Relaxed structures: HfPt2Se3Te3

Sheets with different numbers of (001) layers were taken from layered HfPt2Se3Te3, stacked as in the bulk. Indices refer to the conventional cell of the ordered crystal (Cm). Each sheet stands free in vacuum, and its atoms and in-plane lattice relaxed.

HfPt2Se3Te3 (Cm), relaxed in rVV10:
{"group": "Cm", "cell": {"a": 19.742, "b": 3.94, "c": 6.04, "beta": 91.51}, "sites": [["Hf", "2a", 0.349, 0, 0.0224], ["Pt", "2a", 0.1668, 0.5, 0.9891], ["Pt", "2a", 0.4907, 0.5, 0.0056], ["Se", "2a", 0.2216, 0, 0.2169], ["Se", "2a", 0.3876, 0.5, 0.2952], ["Se", "2a", 0.4472, 0, 0.7435], ["Te", "2a", 0.0541, 0.5, 0.2401], ["Te", "2a", 0.1041, 0, 0.7593], ["Te", "2a", 0.2789, 0.5, 0.7278]]}

A sheet of HfPt2Se3Te3 (Cm), 1 layer, relaxed in r2SCAN+D3(BJ):
9
Lattice="9.8128 -0.0027 0 -0.7528 3.772 0 0 0 16.4258" pbc="T T F"
Te 4.905 2.94 6.471
Se 8.5 1.696 6.624
Te 2.015 0.402 6.726
Pt 2.777 2.515 8.097
Pt 8.907 3.739 8.173
Hf 6.529 1.303 8.269
Se 4.129 0.824 9.47
Te 0.612 2.083 9.582
Se 6.926 3.344 9.878

A sheet of HfPt2Se3Te3 (Cm), 1 layer, relaxed in rVV10:
9
Lattice="9.9649 0.0032 0 -0.7622 3.819 0 0 0 16.4258" pbc="T T F"
Te 4.996 2.983 6.465
Se 8.607 1.718 6.565
Te 2.021 0.403 6.682
Pt 2.819 2.548 8.085
Pt 9.02 3.786 8.174
Hf 6.685 1.334 8.29
Se 4.22 0.842 9.467
Te 0.62 2.109 9.624
Se 7.026 3.388 9.938

A sheet of HfPt2Se3Te3 (Cm), 2 layers, relaxed in r2SCAN+D3(BJ):
18
Lattice="9.8286 -0.0017 0 -0.7537 3.7763 0 0 0 22.4623" pbc="T T F"
Te 4.903 2.942 6.41
Se 8.489 1.694 6.55
Te 2.011 0.401 6.653
Pt 2.771 2.516 8.031
Pt 8.907 3.741 8.096
Hf 6.528 1.303 8.199
Se 4.119 0.822 9.406
Te 0.6 2.083 9.49
Se 6.922 3.345 9.81
Te 4.791 2.92 12.6
Se 8.374 1.671 12.741
Te 1.864 0.372 12.828
Pt 2.638 2.49 14.18
Pt 8.776 3.715 14.287
Hf 6.421 1.282 14.391
Se 3.996 0.798 15.546
Te 0.476 2.058 15.686
Se 6.802 3.321 16.007

A sheet of HfPt2Se3Te3 (Cm), 2 layers, relaxed in rVV10:
18
Lattice="10.0084 0.004 0 -0.7652 3.8342 0 0 0 22.4623" pbc="T T F"
Te 4.992 2.99 6.43
Se 8.615 1.719 6.512
Te 2.028 0.405 6.644
Pt 2.814 2.555 8.06
Pt 9.042 3.798 8.114
Hf 6.689 1.335 8.228
Se 4.217 0.842 9.447
Te 0.595 2.112 9.552
Se 7.026 3.396 9.878
Te 4.909 2.973 12.573
Te 1.886 0.376 12.746
Se 8.508 1.698 12.679
Pt 2.694 2.531 14.129
Pt 8.928 3.775 14.263
Hf 6.585 1.314 14.402
Se 4.095 0.817 15.515
Te 0.497 2.093 15.691
Se 6.928 3.376 16.045
